Relaxed structures: Y6LuGaO

In Y6LuGaO, every Y atom was replaced by Sc, La or Gd. Each began in the structure of Y6LuGaO, and the atoms and the lattice relaxed within its symmetry.

Y6LuGaO (F-43m), relaxed in rMS-RPBEl (VASP):
{"group": "F-43m", "cell": {"a": 9.867}, "sites": [["Ga", "4c", 0.25, 0.25, 0.25], ["Lu", "4d", 0.25, 0.25, 0.75], ["O", "4a", 0, 0, 0], ["Y", "24f", 0, 0, 0.2446]]}

Sc6LuGaO (F-43m), relaxed in PBEsol (VASP):
{"group": "F-43m", "cell": {"a": 8.979}, "sites": [["Ga", "4c", 0.25, 0.25, 0.25], ["Lu", "4d", 0.25, 0.25, 0.75], ["O", "4a", 0, 0, 0], ["Sc", "24f", 0, 0, 0.2446]]}

Sc6LuGaO (F-43m), relaxed in rMS-RPBEl (VASP):
{"group": "F-43m", "cell": {"a": 9.192}, "sites": [["Ga", "4c", 0.25, 0.25, 0.25], ["Lu", "4d", 0.25, 0.25, 0.75], ["O", "4a", 0, 0, 0], ["Sc", "24f", 0, 0, 0.245]]}

La6LuGaO (F-43m), relaxed in PBEsol (VASP):
{"group": "F-43m", "cell": {"a": 10.066}, "sites": [["Ga", "4c", 0.25, 0.25, 0.25], ["La", "24f", 0, 0, 0.2467], ["Lu", "4d", 0.25, 0.25, 0.75], ["O", "4a", 0, 0, 0]]}

La6LuGaO (F-43m), relaxed in rMS-RPBEl (VASP):
{"group": "F-43m", "cell": {"a": 10.301}, "sites": [["Ga", "4c", 0.25, 0.25, 0.25], ["La", "24f", 0, 0, 0.2447], ["Lu", "4d", 0.25, 0.25, 0.75], ["O", "4a", 0, 0, 0]]}

Sc6LuGaO (F-43m), held on the lattice of Y6LuGaO, relaxed in r2SCAN (VASP):
{"group": "F-43m", "cell": {"a": 9.811}, "sites": [["Ga", "4c", 0.25, 0.25, 0.25], ["Lu", "4d", 0.25, 0.25, 0.75], ["O", "4a", 0, 0, 0], ["Sc", "24f", 0, 0, 0.2354]]}

Sc6LuGaO (F-43m), held on the lattice of Y6LuGaO, relaxed in PBEsol (VASP):
{"group": "F-43m", "cell": {"a": 9.658}, "sites": [["Ga", "4c", 0.25, 0.25, 0.25], ["Lu", "4d", 0.25, 0.25, 0.75], ["O", "4a", 0, 0, 0], ["Sc", "24f", 0, 0, 0.2353]]}

Sc6LuGaO (F-43m), held on the lattice of Y6LuGaO, relaxed in rMS-RPBEl (VASP):
{"group": "F-43m", "cell": {"a": 9.867}, "sites": [["Ga", "4c", 0.25, 0.25, 0.25], ["Lu", "4d", 0.25, 0.25, 0.75], ["O", "4a", 0, 0, 0], ["Sc", "24f", 0, 0, 0.2368]]}
